Crystal record: Hf2NbTa2C5 (C2/m)

This crystal was derived from Ti2NbTa2C5 (C2/m; itself made from TaC by substitution) by replacing Ti by Hf.

r2SCAN: meta-GGA DFT (VASP), gave the structure
PBE: plane-wave DFT (VASP), relaxed for itself
PET-MAD-S 1.6: machine-learned potential, relaxed for itself

Computing times, on virtual CPUs of a shared server
Method | k-points | One run
r2SCAN (VASP) | 8×8×6 | not given
r2SCAN (GPAW) | 8×8×6 | 6.9 min on 8 CPUs
PBE (VASP) | 8×8×6 | not given
rSCAN (VASP) | 8×8×6 | not given
PET-MAD-S 1.6 | n/a | under 1 s on 1 CPU
One run is the wall time to compute the 10-atom cell from scratch, at fixed geometry with those k-points, plus any analysis of its bands, orbitals and charges, which differs between methods.

The density of states is a broadened average over interpolated bands, and can be 20% or more from the value at the Fermi level itself. The formation energy's elemental references include diamond-cubic C.

The crystal is monoclinic (C2/m). Its primitive cell in JSON:
{"lattice_angstrom": [[-5.0625, 2.269, 0.0027], [-5.0625, -2.269, 0.0027], [5.0599, 0.0, 5.0557]], "species": ["C", "C", "C", "C", "C", "Hf", "Hf", "Nb", "Ta", "Ta"], "fractional": [[0.5973, 0.5973, 0.7947], [0.0, 0.0, 0.0], [0.4027, 0.4027, 0.2053], [0.7985, 0.7985, 0.4029], [0.2015, 0.2015, 0.5971], [0.1, 0.1, 0.7991], [0.9, 0.9, 0.2009], [0.5, 0.5, 0.0], [0.7029, 0.7029, 0.6041], [0.2971, 0.2971, 0.3959]]}

Property | Method and value
Formation energy (eV/atom) | r2SCAN gives −0.930, PBE gives −0.812, PET-MAD-S 1.6 gives −0.902
Volume per atom (Å³) | r2SCAN gives 11.62, PBE gives 11.70, PET-MAD-S 1.6 gives 11.58
Bulk modulus (GPa) | PET-MAD-S 1.6 gives 251
Density of states at E_F (states/eV per atom) | r2SCAN gives 0.25, PBE gives 0.27

It has no band gap in r2SCAN.

At 0 K, PET-MAD-S 1.6 finds no imaginary vibration in a supercell of 80 atoms.